Relaxed structures: SrC2

In SrC2, every C atom was replaced by Si or Ge. Each began in the structure of SrC2, and the atoms and the lattice relaxed within its symmetry.

SrC2 (I4/mmm), relaxed in optB88-vdW (SIESTA):
{"group": "I4/mmm", "cell": {"a": 4.097, "c": 6.824}, "sites": [["C", "4e", 0, 0, 0.4055], ["Sr", "2a", 0, 0, 0]]}

SrSi2 (I4/mmm), unstable to distortion according to a learned potential, relaxed in r2SCAN (VASP):
{"group": "I4/mmm", "cell": {"a": 4.544, "c": 8.477}, "sites": [["Si", "4e", 0, 0, 0.3728], ["Sr", "2a", 0, 0, 0]]}

SrSi2 (I4/mmm), unstable to distortion according to a learned potential, relaxed in optB88-vdW (SIESTA):
{"group": "I4/mmm", "cell": {"a": 4.5, "c": 8.489}, "sites": [["Si", "4e", 0, 0, 0.3694], ["Sr", "2a", 0, 0, 0]]}

SrGe2 (I4/mmm), unstable to distortion according to a learned potential, relaxed in PBE (GPAW):
{"group": "I4/mmm", "cell": {"a": 4.56, "c": 8.58}, "sites": [["Ge", "4e", 0, 0, 0.363], ["Sr", "2a", 0, 0, 0]]}

SrGe2 (I4/mmm), unstable to distortion according to a learned potential, relaxed in optB88-vdW (SIESTA):
{"group": "I4/mmm", "cell": {"a": 4.544, "c": 8.587}, "sites": [["Ge", "4e", 0, 0, 0.3622], ["Sr", "2a", 0, 0, 0]]}
